Relaxed structures: AgInSeTe

Biaxial strain was applied to AgInSeTe in the (0001) plane. Positive strain is tensile. Indices refer to the conventional cell of the ordered crystal (R3m). The atoms and the rest of the lattice relaxed, so that the only stress is the imposed one.

AgInSeTe (R3m), relaxed in r2SCAN (VASP):
{"group": "R3m", "cell": {"a": 4.483, "c": 21.582}, "sites": [["Ag", "3a", 0, 0, 0.0001], ["In", "3a", 0, 0, 0.4946], ["Se", "3a", 0, 0, 0.8729], ["Te", "3a", 0, 0, 0.3676]]}

AgInSeTe (R3m), relaxed in TM (VASP):
{"group": "R3m", "cell": {"a": 4.468, "c": 21.241}, "sites": [["Ag", "3a", 0, 0, 0.9985], ["In", "3a", 0, 0, 0.5054], ["Se", "3a", 0, 0, 0.127], ["Te", "3a", 0, 0, 0.6339]]}

AgInSeTe (R3m), -2.4% biaxial strain in the (0001) plane, relaxed in r2SCAN (VASP):
{"group": "R3m", "cell": {"a": 4.375, "c": 22.125}, "sites": [["Ag", "3a", 0, 0, 0.0038], ["In", "3a", 0, 0, 0.5061], ["Se", "3a", 0, 0, 0.1255], ["Te", "3a", 0, 0, 0.6294]]}

AgInSeTe (R3m), -2.4% biaxial strain in the (0001) plane, relaxed in PBEsol (GPAW):
{"group": "R3m", "cell": {"a": 4.332, "c": 21.844}, "sites": [["Ag", "3a", 0, 0, 0.0037], ["In", "3a", 0, 0, 0.5059], ["Se", "3a", 0, 0, 0.1244], ["Te", "3a", 0, 0, 0.6308]]}

AgInSeTe (R3m), -2.4% biaxial strain in the (0001) plane, relaxed in TM (VASP):
{"group": "R3m", "cell": {"a": 4.36, "c": 21.92}, "sites": [["Ag", "3a", 0, 0, 0.0033], ["In", "3a", 0, 0, 0.5062], ["Se", "3a", 0, 0, 0.1252], ["Te", "3a", 0, 0, 0.6301]]}

AgInSeTe (R3m), -1.2% biaxial strain in the (0001) plane, relaxed in r2SCAN (VASP):
{"group": "R3m", "cell": {"a": 4.429, "c": 21.846}, "sites": [["Ag", "3a", 0, 0, 0.9982], ["In", "3a", 0, 0, 0.4942], ["Se", "3a", 0, 0, 0.8737], ["Te", "3a", 0, 0, 0.369]]}

AgInSeTe (R3m), -1.2% biaxial strain in the (0001) plane, relaxed in PBEsol (GPAW):
{"group": "R3m", "cell": {"a": 4.386, "c": 21.551}, "sites": [["Ag", "3a", 0, 0, 0.9982], ["In", "3a", 0, 0, 0.4945], ["Se", "3a", 0, 0, 0.8748], ["Te", "3a", 0, 0, 0.3677]]}

AgInSeTe (R3m), -1.2% biaxial strain in the (0001) plane, relaxed in TM (VASP):
{"group": "R3m", "cell": {"a": 4.414, "c": 21.601}, "sites": [["Ag", "3a", 0, 0, 0.0009], ["In", "3a", 0, 0, 0.5059], ["Se", "3a", 0, 0, 0.126], ["Te", "3a", 0, 0, 0.6319]]}

AgInSeTe (R3m), +1.2% biaxial strain in the (0001) plane, relaxed in r2SCAN (VASP):
{"group": "R3m", "cell": {"a": 4.537, "c": 21.342}, "sites": [["Ag", "3a", 0, 0, 0.0018], ["In", "3a", 0, 0, 0.4949], ["Se", "3a", 0, 0, 0.8722], ["Te", "3a", 0, 0, 0.3662]]}

AgInSeTe (R3m), +1.2% biaxial strain in the (0001) plane, relaxed in PBEsol (GPAW):
{"group": "R3m", "cell": {"a": 4.492, "c": 21.035}, "sites": [["Ag", "3a", 0, 0, 0.9983], ["In", "3a", 0, 0, 0.5048], ["Se", "3a", 0, 0, 0.1265], ["Te", "3a", 0, 0, 0.6351]]}

AgInSeTe (R3m), +1.2% biaxial strain in the (0001) plane, relaxed in TM (VASP):
{"group": "R3m", "cell": {"a": 4.521, "c": 20.917}, "sites": [["Ag", "3a", 0, 0, 0.9962], ["In", "3a", 0, 0, 0.5049], ["Se", "3a", 0, 0, 0.1279], ["Te", "3a", 0, 0, 0.6358]]}

AgInSeTe (R3m), +2.4% biaxial strain in the (0001) plane, relaxed in r2SCAN (VASP):
{"group": "R3m", "cell": {"a": 4.59, "c": 21.118}, "sites": [["Ag", "3a", 0, 0, 0.0033], ["In", "3a", 0, 0, 0.4953], ["Se", "3a", 0, 0, 0.8716], ["Te", "3a", 0, 0, 0.365]]}

AgInSeTe (R3m), +2.4% biaxial strain in the (0001) plane, relaxed in PBEsol (GPAW):
{"group": "R3m", "cell": {"a": 4.545, "c": 20.805}, "sites": [["Ag", "3a", 0, 0, 0.0031], ["In", "3a", 0, 0, 0.4956], ["Se", "3a", 0, 0, 0.8729], ["Te", "3a", 0, 0, 0.3636]]}

AgInSeTe (R3m), +2.4% biaxial strain in the (0001) plane, relaxed in TM (VASP):
{"group": "R3m", "cell": {"a": 4.575, "c": 20.635}, "sites": [["Ag", "3a", 0, 0, 0.0058], ["In", "3a", 0, 0, 0.4955], ["Se", "3a", 0, 0, 0.8713], ["Te", "3a", 0, 0, 0.3626]]}

AgInSeTe (R3m), +2.4% biaxial strain in the (0001) plane, other dimensions held, relaxed in r2SCAN (VASP):
{"group": "R3m", "cell": {"a": 4.59, "c": 21.589}, "sites": [["Ag", "3a", 0, 0, 0.0026], ["In", "3a", 0, 0, 0.4946], ["Se", "3a", 0, 0, 0.8717], ["Te", "3a", 0, 0, 0.3664]]}

AgInSeTe (R3m), +2.4% biaxial strain in the (0001) plane, other dimensions held, relaxed in PBEsol (GPAW):
{"group": "R3m", "cell": {"a": 4.545, "c": 21.284}, "sites": [["Ag", "3a", 0, 0, 0.0019], ["In", "3a", 0, 0, 0.495], ["Se", "3a", 0, 0, 0.8733], ["Te", "3a", 0, 0, 0.3651]]}

AgInSeTe (R3m), +2.4% biaxial strain in the (0001) plane, other dimensions held, relaxed in TM (VASP):
{"group": "R3m", "cell": {"a": 4.575, "c": 21.256}, "sites": [["Ag", "3a", 0, 0, 0.0041], ["In", "3a", 0, 0, 0.4946], ["Se", "3a", 0, 0, 0.8718], ["Te", "3a", 0, 0, 0.3648]]}
